Relaxed structures: CsKH2S2

Biaxial strain was applied to CsKH2S2 in the (100) plane. Positive strain is tensile. Indices refer to the conventional cell of the ordered crystal (Pm). The atoms and the rest of the lattice relaxed, so that the only stress is the imposed one.

CsKH2S2 (Pm), relaxed in optB88-vdW (CP2K):
{"group": "Pm", "cell": {"a": 4.525, "b": 5.278, "c": 6.947, "beta": 103.8}, "sites": [["Cs", "1a", 0.9877, 0, 0.9952], ["H", "1a", 0.2658, 0, 0.6362], ["H", "1b", 0.7617, 0.5, 0.1301], ["K", "1b", 0.5085, 0.5, 0.5], ["S", "1a", 0.0031, 0, 0.4935], ["S", "1b", 0.4852, 0.5, 0.0011]]}

CsKH2S2 (Pm), -2% biaxial strain in the (100) plane, relaxed in r2SCAN (our DFT code) (doubtful: two programs disagree under PBEsol):
{"group": "Pm", "cell": {"a": 4.661, "b": 5.235, "c": 6.868, "beta": 102.75}, "sites": [["Cs", "1a", 0.9805, 0, 0.9921], ["H", "1a", 0.2667, 0, 0.6437], ["H", "1b", 0.7492, 0.5, 0.1279], ["K", "1b", 0.5056, 0.5, 0.4968], ["S", "1a", 0.0254, 0, 0.4944], ["S", "1b", 0.4846, 0.5, 0.001]]}

CsKH2S2 (Pm), -2% biaxial strain in the (100) plane, relaxed in PBEsol (our DFT code) (doubtful: two programs disagree under PBEsol):
{"group": "Pm", "cell": {"a": 4.59, "b": 5.166, "c": 6.766, "beta": 103.16}, "sites": [["Cs", "1a", 0.9817, 0, 0.9923], ["H", "1a", 0.268, 0, 0.6467], ["H", "1b", 0.7549, 0.5, 0.1298], ["K", "1b", 0.505, 0.5, 0.4967], ["S", "1a", 0.0188, 0, 0.4931], ["S", "1b", 0.4836, 0.5, 0.9975]]}

CsKH2S2 (Pm), -2% biaxial strain in the (100) plane, relaxed in r2SCAN+SOC (our DFT code):
{"group": "Pm", "cell": {"a": 4.661, "b": 5.233, "c": 6.867, "beta": 102.76}, "sites": [["Cs", "1a", 0.9805, 0, 0.9921], ["H", "1a", 0.2667, 0, 0.6437], ["H", "1b", 0.749, 0.5, 0.1281], ["K", "1b", 0.5058, 0.5, 0.4968], ["S", "1a", 0.0254, 0, 0.4943], ["S", "1b", 0.4846, 0.5, 0.0009]]}

CsKH2S2 (Pm), -2% biaxial strain in the (100) plane, relaxed in optB88-vdW (CP2K):
{"group": "Pm", "cell": {"a": 4.606, "b": 5.202, "c": 6.804, "beta": 104.27}, "sites": [["Cs", "1a", 0.982, 0, 0.991], ["H", "1a", 0.2687, 0, 0.6445], ["H", "1b", 0.7517, 0.5, 0.1338], ["K", "1b", 0.5102, 0.5, 0.4979], ["S", "1a", 0.0168, 0, 0.4918], ["S", "1b", 0.4826, 0.5, 0.9969]]}

CsKH2S2 (Pm), -1% biaxial strain in the (100) plane, relaxed in r2SCAN (our DFT code) (doubtful: two programs disagree under PBEsol):
{"group": "Pm", "cell": {"a": 4.602, "b": 5.288, "c": 6.938, "beta": 102.35}, "sites": [["Cs", "1a", 0.9839, 0, 0.9945], ["H", "1a", 0.2651, 0, 0.6381], ["H", "1b", 0.7562, 0.5, 0.1258], ["K", "1b", 0.5047, 0.5, 0.4979], ["S", "1a", 0.0159, 0, 0.4955], ["S", "1b", 0.4863, 0.5, 0.0042]]}

CsKH2S2 (Pm), -1% biaxial strain in the (100) plane, relaxed in PBEsol (our DFT code) (doubtful: two programs disagree under PBEsol):
{"group": "Pm", "cell": {"a": 4.527, "b": 5.219, "c": 6.835, "beta": 102.53}, "sites": [["Cs", "1a", 0.986, 0, 0.9953], ["H", "1a", 0.2655, 0, 0.639], ["H", "1b", 0.7633, 0.5, 0.1269], ["K", "1b", 0.5046, 0.5, 0.4987], ["S", "1a", 0.0068, 0, 0.4944], ["S", "1b", 0.4857, 0.5, 0.0017]]}

CsKH2S2 (Pm), -1% biaxial strain in the (100) plane, relaxed in r2SCAN+SOC (our DFT code):
{"group": "Pm", "cell": {"a": 4.603, "b": 5.287, "c": 6.937, "beta": 102.4}, "sites": [["Cs", "1a", 0.9835, 0, 0.9944], ["H", "1a", 0.2654, 0, 0.6384], ["H", "1b", 0.7559, 0.5, 0.1258], ["K", "1b", 0.5048, 0.5, 0.4978], ["S", "1a", 0.0164, 0, 0.4955], ["S", "1b", 0.486, 0.5, 0.0041]]}

CsKH2S2 (Pm), -1% biaxial strain in the (100) plane, relaxed in optB88-vdW (CP2K):
{"group": "Pm", "cell": {"a": 4.552, "b": 5.255, "c": 6.872, "beta": 103.9}, "sites": [["Cs", "1a", 0.9852, 0, 0.9937], ["H", "1a", 0.2677, 0, 0.6392], ["H", "1b", 0.758, 0.5, 0.1311], ["K", "1b", 0.5088, 0.5, 0.4994], ["S", "1a", 0.0084, 0, 0.493], ["S", "1b", 0.4839, 0.5, 0.9995]]}

CsKH2S2 (Pm), +1% biaxial strain in the (100) plane, relaxed in r2SCAN (our DFT code) (doubtful: two programs disagree under PBEsol):
{"group": "Pm", "cell": {"a": 4.486, "b": 5.395, "c": 7.078, "beta": 101.61}, "sites": [["Cs", "1a", 0.9857, 0, 0.998], ["H", "1a", 0.267, 0, 0.6276], ["H", "1b", 0.7692, 0.5, 0.1212], ["K", "1b", 0.5013, 0.5, 0.4984], ["S", "1a", 0.0021, 0, 0.4985], ["S", "1b", 0.4867, 0.5, 0.0123]]}

CsKH2S2 (Pm), +1% biaxial strain in the (100) plane, relaxed in PBEsol (our DFT code) (doubtful: two programs disagree under PBEsol):
{"group": "Pm", "cell": {"a": 4.392, "b": 5.325, "c": 6.973, "beta": 101.29}, "sites": [["Cs", "1a", 0.9867, 0, 0.9994], ["H", "1a", 0.2695, 0, 0.6263], ["H", "1b", 0.7773, 0.5, 0.1204], ["K", "1b", 0.5009, 0.5, 0.5002], ["S", "1a", 0.9925, 0, 0.4986], ["S", "1b", 0.485, 0.5, 0.0112]]}

CsKH2S2 (Pm), +1% biaxial strain in the (100) plane, relaxed in r2SCAN+SOC (our DFT code):
{"group": "Pm", "cell": {"a": 4.486, "b": 5.394, "c": 7.077, "beta": 101.62}, "sites": [["Cs", "1a", 0.9857, 0, 0.998], ["H", "1a", 0.267, 0, 0.6276], ["H", "1b", 0.7691, 0.5, 0.1213], ["K", "1b", 0.5013, 0.5, 0.4983], ["S", "1a", 0.0022, 0, 0.4985], ["S", "1b", 0.4867, 0.5, 0.0123]]}

CsKH2S2 (Pm), +1% biaxial strain in the (100) plane, relaxed in optB88-vdW (CP2K):
{"group": "Pm", "cell": {"a": 4.441, "b": 5.362, "c": 7.009, "beta": 103.12}, "sites": [["Cs", "1a", 0.9883, 0, 0.9983], ["H", "1a", 0.2688, 0, 0.6287], ["H", "1b", 0.7706, 0.5, 0.1249], ["K", "1b", 0.5058, 0.5, 0.5022], ["S", "1a", 0.9941, 0, 0.4962], ["S", "1b", 0.4843, 0.5, 0.0056]]}

CsKH2S2 (Pm), +2% biaxial strain in the (100) plane, relaxed in r2SCAN (our DFT code) (doubtful: two programs disagree under PBEsol):
{"group": "Pm", "cell": {"a": 4.429, "b": 5.448, "c": 7.148, "beta": 101.29}, "sites": [["Cs", "1a", 0.9849, 0, 0.9989], ["H", "1a", 0.2699, 0, 0.622], ["H", "1b", 0.7754, 0.5, 0.1203], ["K", "1b", 0.4987, 0.5, 0.4971], ["S", "1a", 0.9968, 0, 0.5], ["S", "1b", 0.4864, 0.5, 0.0177]]}

CsKH2S2 (Pm), +2% biaxial strain in the (100) plane, relaxed in PBEsol (our DFT code) (doubtful: two programs disagree under PBEsol):
{"group": "Pm", "cell": {"a": 4.32, "b": 5.377, "c": 7.044, "beta": 100.63}, "sites": [["Cs", "1a", 0.9854, 0, 0.0007], ["H", "1a", 0.2738, 0, 0.6179], ["H", "1b", 0.7854, 0.5, 0.1188], ["K", "1b", 0.497, 0.5, 0.4991], ["S", "1a", 0.9858, 0, 0.5008], ["S", "1b", 0.4847, 0.5, 0.0187]]}

CsKH2S2 (Pm), +2% biaxial strain in the (100) plane, relaxed in r2SCAN+SOC (our DFT code):
{"group": "Pm", "cell": {"a": 4.428, "b": 5.447, "c": 7.148, "beta": 101.25}, "sites": [["Cs", "1a", 0.9849, 0, 0.999], ["H", "1a", 0.2699, 0, 0.6219], ["H", "1b", 0.7755, 0.5, 0.1201], ["K", "1b", 0.4987, 0.5, 0.4972], ["S", "1a", 0.9966, 0, 0.5001], ["S", "1b", 0.4864, 0.5, 0.0178]]}

CsKH2S2 (Pm), +2% biaxial strain in the (100) plane, relaxed in optB88-vdW (CP2K):
{"group": "Pm", "cell": {"a": 4.386, "b": 5.415, "c": 7.078, "beta": 102.78}, "sites": [["Cs", "1a", 0.9894, 0, 0.0006], ["H", "1a", 0.27, 0, 0.6233], ["H", "1b", 0.7773, 0.5, 0.1218], ["K", "1b", 0.5033, 0.5, 0.503], ["S", "1a", 0.9874, 0, 0.4981], ["S", "1b", 0.4845, 0.5, 0.0092]]}

CsKH2S2 (Pm), +2% biaxial strain in the (100) plane, other dimensions held, relaxed in r2SCAN (our DFT code) (doubtful: two programs disagree under PBEsol):
{"group": "Pm", "cell": {"a": 4.549, "b": 5.448, "c": 7.148, "beta": 102.23}, "sites": [["Cs", "1a", 0.9896, 0, 0.9994], ["H", "1a", 0.261, 0, 0.629], ["H", "1b", 0.7683, 0.5, 0.1205], ["K", "1b", 0.5039, 0.5, 0.4981], ["S", "1a", 0, 0, 0.4985], ["S", "1b", 0.4892, 0.5, 0.0106]]}

CsKH2S2 (Pm), +2% biaxial strain in the (100) plane, other dimensions held, relaxed in PBEsol (our DFT code) (doubtful: two programs disagree under PBEsol):
{"group": "Pm", "cell": {"a": 4.472, "b": 5.377, "c": 7.042, "beta": 102.46}, "sites": [["Cs", "1a", 0.9911, 0, 0.0005], ["H", "1a", 0.2627, 0, 0.6293], ["H", "1b", 0.7739, 0.5, 0.1212], ["K", "1b", 0.5057, 0.5, 0.5003], ["S", "1a", 0.9912, 0, 0.4978], ["S", "1b", 0.4873, 0.5, 0.0069]]}

CsKH2S2 (Pm), +2% biaxial strain in the (100) plane, other dimensions held, relaxed in r2SCAN+SOC (our DFT code):
{"group": "Pm", "cell": {"a": 4.549, "b": 5.447, "c": 7.147, "beta": 102.23}, "sites": [["Cs", "1a", 0.9891, 0, 0.9991], ["H", "1a", 0.2619, 0, 0.6288], ["H", "1b", 0.7679, 0.5, 0.1211], ["K", "1b", 0.5034, 0.5, 0.4976], ["S", "1a", 0.0009, 0, 0.4984], ["S", "1b", 0.4889, 0.5, 0.0109]]}

CsKH2S2 (Pm), +2% biaxial strain in the (100) plane, other dimensions held, relaxed in optB88-vdW (CP2K):
{"group": "Pm", "cell": {"a": 4.495, "b": 5.415, "c": 7.08, "beta": 103.72}, "sites": [["Cs", "1a", 0.9941, 0, 0.0008], ["H", "1a", 0.2621, 0, 0.6295], ["H", "1b", 0.7695, 0.5, 0.1234], ["K", "1b", 0.5094, 0.5, 0.5035], ["S", "1a", 0.9902, 0, 0.4963], ["S", "1b", 0.4867, 0.5, 0.0025]]}
